Relaxed structures: HfSi4CGe4

In HfSi4CGe4, every Hf atom was replaced by Zr or Pb. Each began in the structure of HfSi4CGe4, and the atoms and the lattice relaxed within its symmetry.

HfSi4CGe4 (R3m), unstable to distortion according to a learned potential, relaxed in PBE (VASP):
{"group": "R3m", "cell": {"a": 3.742, "c": 48.961}, "sites": [["C", "3a", 0, 0, 0.8617], ["Ge", "3a", 0, 0, 0.0464], ["Ge", "3a", 0, 0, 0.2442], ["Ge", "3a", 0, 0, 0.4469], ["Ge", "3a", 0, 0, 0.6451], ["Hf", "3a", 0, 0, 0.8195], ["Si", "3a", 0, 0, 0.1944], ["Si", "3a", 0, 0, 0.3986], ["Si", "3a", 0, 0, 0.5961], ["Si", "3a", 0, 0, 0.9972]]}

HfSi4CGe4 (R3m), unstable to distortion according to a learned potential, relaxed in r2SCAN (VASP):
{"group": "R3m", "cell": {"a": 3.735, "c": 48.467}, "sites": [["C", "3a", 0, 0, 0.861], ["Ge", "3a", 0, 0, 0.0465], ["Ge", "3a", 0, 0, 0.2447], ["Ge", "3a", 0, 0, 0.4469], ["Ge", "3a", 0, 0, 0.6454], ["Hf", "3a", 0, 0, 0.8187], ["Si", "3a", 0, 0, 0.1949], ["Si", "3a", 0, 0, 0.3986], ["Si", "3a", 0, 0, 0.5961], ["Si", "3a", 0, 0, 0.9972]]}

HfSi4CGe4 (R3m), unstable to distortion according to a learned potential, relaxed in PBEsol (CP2K):
{"group": "R3m", "cell": {"a": 3.734, "c": 48.768}, "sites": [["C", "3a", 0, 0, 0.1382], ["Ge", "3a", 0, 0, 0.3551], ["Ge", "3a", 0, 0, 0.5524], ["Ge", "3a", 0, 0, 0.7564], ["Ge", "3a", 0, 0, 0.9534], ["Hf", "3a", 0, 0, 0.1803], ["Si", "3a", 0, 0, 0.0027], ["Si", "3a", 0, 0, 0.4043], ["Si", "3a", 0, 0, 0.6009], ["Si", "3a", 0, 0, 0.8063]]}

ZrSi4CGe4 (R3m), unstable to distortion according to a learned potential, relaxed in PBE (VASP):
{"group": "R3m", "cell": {"a": 3.757, "c": 48.982}, "sites": [["C", "3a", 0, 0, 0.8622], ["Ge", "3a", 0, 0, 0.0461], ["Ge", "3a", 0, 0, 0.2445], ["Ge", "3a", 0, 0, 0.4464], ["Ge", "3a", 0, 0, 0.645], ["Si", "3a", 0, 0, 0.195], ["Si", "3a", 0, 0, 0.3982], ["Si", "3a", 0, 0, 0.596], ["Si", "3a", 0, 0, 0.9969], ["Zr", "3a", 0, 0, 0.8198]]}

ZrSi4CGe4 (R3m), unstable to distortion according to a learned potential, relaxed in PBEsol (CP2K):
{"group": "R3m", "cell": {"a": 3.741, "c": 48.967}, "sites": [["C", "3a", 0, 0, 0.8624], ["Ge", "3a", 0, 0, 0.0462], ["Ge", "3a", 0, 0, 0.244], ["Ge", "3a", 0, 0, 0.4469], ["Ge", "3a", 0, 0, 0.6449], ["Si", "3a", 0, 0, 0.1943], ["Si", "3a", 0, 0, 0.3986], ["Si", "3a", 0, 0, 0.5958], ["Si", "3a", 0, 0, 0.9971], ["Zr", "3a", 0, 0, 0.82]]}

PbSi4CGe4 (R3m), unstable to distortion according to a learned potential, relaxed in PBEsol (CP2K):
{"group": "R3m", "cell": {"a": 3.573, "c": 57.151}, "sites": [["C", "3a", 0, 0, 0.1335], ["Ge", "3a", 0, 0, 0.3561], ["Ge", "3a", 0, 0, 0.5661], ["Ge", "3a", 0, 0, 0.7502], ["Ge", "3a", 0, 0, 0.9623], ["Pb", "3a", 0, 0, 0.1776], ["Si", "3a", 0, 0, 0.0042], ["Si", "3a", 0, 0, 0.3979], ["Si", "3a", 0, 0, 0.6091], ["Si", "3a", 0, 0, 0.7931]]}
